Crystal record: Pt3Cu7 (Amm2)

Pt3Cu7 was modelled from Pt3Pd7 (Amm2) by replacing Pd by Au, then replacing Au by Cu.

The geometry is from PBEsol (VASP, 500 eV cutoff) under symmetry constraints. Values from the machine-learned potential MACE-MPA-0 follow a separate relaxation.

Computing times, on virtual CPUs of a shared Intel Xeon server
Method | k-points | One run
PBEsol (VASP) | 7×7×7 | 2.8 min on 2 CPUs
MACE-MPA-0 | n/a | under 1 s on 1 CPU
One run is the wall time to compute the 10-atom cell from scratch, at fixed geometry with those k-points, plus any analysis of its bands, orbitals and charges, which differs between methods.

The density of states is a broadened average over interpolated bands, and can be 20% or more from the value at the Fermi level itself.

Property | PBEsol | MACE-MPA-0
Formation energy (eV/atom) | −0.088 | −0.108
Volume per atom (Å³) | 12.58 | 13.15
Bulk modulus (GPa) | n/a | 162
Density of states at E_F (states/eV per atom) | 0.52 | n/a

It has no band gap in PBEsol, and the states at the Fermi level are mainly Pt d and Cu d.

At 0 K, MACE-MPA-0 finds no imaginary vibration in a supercell of 40 atoms.

The crystal is orthorhombic (Amm2). Its primitive cell in JSON:
{"lattice_angstrom": [[0.0, -3.7051, 0.0], [3.7016, 0.0, 0.0], [0.0, 1.8526, 9.1711]], "species": ["Cu", "Cu", "Cu", "Cu", "Cu", "Cu", "Cu", "Pt", "Pt", "Pt"], "fractional": [[0.0036, 0.0, 0.0072], [0.799, 0.0, 0.5981], [0.596, 0.0, 0.192], [0.4048, 0.0, 0.8095], [0.6947, 0.5, 0.3893], [0.5038, 0.5, 0.0077], [0.0949, 0.5, 0.1898], [0.1924, 0.0, 0.3848], [0.9066, 0.5, 0.8131], [0.2999, 0.5, 0.5997]]}